Computed properties of La2VWN4 (Pmmm)

This crystal was built from LaMoN2 (P4/mmm) by replacing Mo by W, then making a 3 + 3 superlattice of W and V (110) planes (on the ordered crystal's own axes).

How was it computed?
Our DFT code relaxed the cell in r2SCAN, with our DFT code's soft PAW datasets, plane waves to 500 eV, Gaussian smearing of 0.1 eV. A copy was also relaxed with the hybrid HSE06 (our DFT code) and PBEsol (our DFT code).

Computing times, on virtual CPUs of a shared AMD EPYC server
Method | k-points | One run
r2SCAN (our DFT code) | 10×6×2 | 4.8 min on 2 CPUs
r2SCAN (VASP) | 10×6×2 | not given
PBEsol (our DFT code) | 10×6×2 | 3.1 min on 1 CPU
HSE06 (our DFT code) | 10×6×2 | 4.6 min on 16 CPUs
HISS (our DFT code) | 10×6×2 | 7.2 min on 16 CPUs
PBEsol+DMFT (w2dynamics) | 10×6×2 | not given
One run is the wall time to compute the 24-atom cell from scratch, at fixed geometry with those k-points, plus any analysis of its bands, orbitals and charges, which differs between methods. DMFT's k-points and times are for primitive cells, which can have fewer atoms, and one run covers its bands and all the iterations of its loop.

HSE06 tends to make a metal's bands too wide and its moments too large, so a GGA is often nearer to measurement. The density of states is a broadened average over interpolated bands, and can be 20% or more from the value at the Fermi level itself.

What does the calculation predict?
Property | Method and value
Formation energy (eV/atom) | r2SCAN gives −1.271, HSE06 gives −1.127, PBEsol gives −1.229
Volume per atom (Å³) | r2SCAN gives 14.04, HSE06 gives 13.82, PBEsol gives 13.62
Bulk modulus (GPa) | PBEsol gives 193
Density of states within 0.4 eV of E_F (states/eV per atom) | r2SCAN gives 0.35, HSE06 gives 0.27, PBEsol gives 0.35
Shear modulus (GPa) | PBEsol gives 129
Debye temperature from elasticity (K) | PBEsol gives 532

It has no band gap in r2SCAN, and the states at the Fermi level are mainly V d and W d. It has none in HSE06 or HISS either. Dynamical mean-field theory (PBEsol+DMFT in w2dynamics; U = 5.8 eV and J = 0.64 eV on V d; a static U of 6 eV on N p; no 4f states) describes the paramagnet at 600 K. Such results depend on U and J, and some true Mott insulators stay metals. The paramagnet is a Fermi liquid. It has a mass enhancement of 1.2 and no large unscreened d moment.

What is known of its stability?
At 0 K, PBEsol finds no imaginary vibration at the zone centre.

Where are the atoms?
The crystal is orthorhombic, Pmmm (No. 47), with a = 3.531 Å, b = 5.643 Å, c = 16.909 Å. Its sites are N 4v (1/2, 0.250, 0.0826), 4v (1/2, 0.254, 0.2475), 4v (1/2, 0.249, 0.4158); V 2t (1/2, 1/2, 0.1611), 1b (1/2, 0, 0); W 1h (1/2, 1/2, 1/2), 2s (1/2, 0, 0.3283); La 2q (0, 0, 0.1615), 1c (0, 0, 1/2), 1e (0, 1/2, 0), 2r (0, 1/2, 0.3282).